Relaxed structures: IrNiSi2

One point defect at a time was put into IrNiSi2: Si vacancy (site 2 of 2); H interstitial. The perfect cell has 32 atoms. Its lattice was held, and the atoms relaxed.

A neutral Si vacancy (site 2 of 2) in IrNiSi2 (Pmn21), 32-atom cell, relaxed in PBE (VASP):
31
Lattice="0 5.2652 5.916 0 -5.2652 5.916 6.955 -5.2652 0" pbc="T T T"
Ni 1.739 -1.342 1.173
Ir 5.17 -3.985 1.787
Si 0.001 -0.342 2.463
Si 1.739 -2.286 3.378
Si 5.246 -2.262 3.481
Ni 3.473 -3.92 4.148
Ni 6.846 -3.931 4.155
Ir 0.059 -1.284 4.738
Ir 3.418 -1.284 4.738
Ir 3.359 -6.527 4.751
Ir 0.118 4.004 4.751
Si 5.155 -5.003 5.417
Si 5.278 0.262 5.417
Si 1.739 0.447 5.357
Si 1.739 -4.858 5.487
Si 0.026 2.27 6.344
Si 3.452 2.27 6.344
Si 6.952 -8.218 6.432
Si 3.48 -2.953 6.432
Ni 1.739 -1.301 7.03
Ni 5.22 -6.616 7.12
Ni 5.213 -1.351 7.12
Ir 5.263 -3.985 7.703
Ir 1.739 -3.931 7.705
Ir 1.739 1.274 7.694
Si 3.477 -5.607 8.379
Si 0.059 -0.436 8.403
Si 3.418 -0.436 8.403
Si 5.186 -2.262 9.397
Ni 3.586 -3.931 10.071
Ni 0.005 1.346 10.064

A neutral H interstitial in IrNiSi2 (Pmn21), 32-atom cell, relaxed in PBE (VASP):
33
Lattice="0 5.2652 5.916 0 -5.2652 5.916 6.955 -5.2652 0" pbc="T T T"
Si 3.469 -2.97 0.528
Ni 1.736 -1.302 1.219
Ir 5.221 -3.954 1.845
Si 6.924 -5.64 2.498
Si 5.218 -2.253 3.479
Si 1.736 -2.235 3.491
H 1.736 1.145 3.656
Ni 3.472 -3.906 4.173
Ni 6.937 -3.916 4.175
Ir 3.476 -6.537 4.805
Ir 6.942 -6.53 4.805
Ir 3.485 -1.265 4.805
Ir 6.951 -1.271 4.805
Si 1.736 -4.877 5.472
Si 5.204 -4.878 5.471
Si 1.736 0.357 5.53
Si 5.223 0.387 5.471
Si 6.948 -8.241 6.427
Si 3.479 -2.976 6.427
Si 0.002 2.295 6.444
Ni 5.22 -6.584 7.117
Ni 1.736 -1.315 7.128
Ni 5.206 -1.318 7.117
Ir 5.206 -3.954 7.761
Ir 1.736 -3.936 7.78
Ir 1.736 1.317 7.784
Si 3.503 -5.64 8.414
Si 6.931 -5.591 8.423
Si 3.496 -0.326 8.423
Si 1.736 -2.097 9.331
Si 5.209 -2.253 9.395
Ni 3.49 -3.916 10.09
Ni -0.001 1.36 10.089
